Computed properties of RbYSSe (R3m)

This crystal was built from NaYSSe (R3m) by replacing Na by Rb.

r2SCAN: meta-GGA DFT (VASP), gave the structure
G0W0@r2SCAN: many-body GW (VASP), at the r2SCAN geometry
PBEsol: plane-wave DFT (Quantum ESPRESSO), relaxed for itself

Computing times, on virtual CPUs of a shared Intel Xeon server
Method | k-points | One run
r2SCAN (VASP) | 8×8×8 | not given
PBEsol (Quantum ESPRESSO) | 8×8×8 | 3.3 min on 1 CPU
LMBJ (VASP) | 8×8×8 | not given
revPBE0 (VASP) | 5×5×5 | not given
HSE06 (VASP) | 5×5×5 | not given
G0W0@r2SCAN (VASP) | 4×4×4 | not given
evGW0@PBEsol (VASP) | 4×4×4 | not given
G0W0+BSE (VASP) | 7×7×7 | not given
One run is the wall time to compute the 4-atom cell from scratch, at fixed geometry with those k-points, plus any analysis of its bands, orbitals and charges, which differs between methods. The time of a method with +BSE in its name includes its semilocal bands and screening, but not the run whose gap it borrows.

The G0W0@r2SCAN gap is rough, as its basis and k-mesh aren't fully converged. The formation energy's elemental references include the S8 molecule.

The crystal is trigonal (R3m). Its primitive cell in POSCAR format:
RbYSSe
1.0
2.0712 3.5875 0
-2.0712 3.5875 0
0 -2.3916 7.8055
Rb S Se Y
1 1 1 1
Direct
0.9994 0.9994 0.9981
0.2323 0.2323 0.6969
0.7695 0.7695 0.3084
0.5045 0.5045 0.5135

Rb has 3 S at 3.35 and 3 Se at 3.40 Å; Y has 3 S at 2.79 and 3 Se at 2.88 Å.

Property | Method and value
Band gap (eV) | r2SCAN gives 2.46, G0W0@r2SCAN gives 3.61, PBEsol gives 1.88
Formation energy (eV/atom) | r2SCAN gives −2.106, PBEsol gives −1.837
Volume per atom (Å³) | r2SCAN gives 29.00, PBEsol gives 27.93
Bulk modulus (GPa) | PBEsol gives 43
Harmonic-mean electron mass (m_e) | r2SCAN gives 0.551
Harmonic-mean hole mass (m_e) | r2SCAN gives 0.56

In r2SCAN the gap is indirect; the valence edge is mainly Se p and S p; the conduction edge is mainly Y d. The self-consistent evGW0@PBEsol in the program VASP gives a band gap of 3.55 eV. LMBJ in the program VASP disagrees on the harmonic-mean electron mass, giving 0.714 m_e. Excitons were added by the Bethe-Salpeter equation (G0W0+BSE, in VASP), on r2SCAN bands moved rigidly to the gap of G0W0@r2SCAN. In tests, such excitons' binding energies lay 10 to 90% above those of published calculations. The ions are held still. In a polar crystal their screening weakens the real binding, at times severalfold if it is well under 1 eV. The equation's k-mesh and limited bands can put its refractive index 5% off, or 10% near the absorption edge. Too narrow a borrowed gap puts the excitons too low by as much, and an index too high. In G0W0+BSE, the lowest direct exciton's binding energy is 0.54 eV, the lowest bright exciton's energy is 3.82 eV and the mean refractive index at 589 nm is 2.33. The binding energy counts from the smallest direct gap, and that exciton is dark or weak.

At 0 K, r2SCAN finds no imaginary vibration at the zone centre.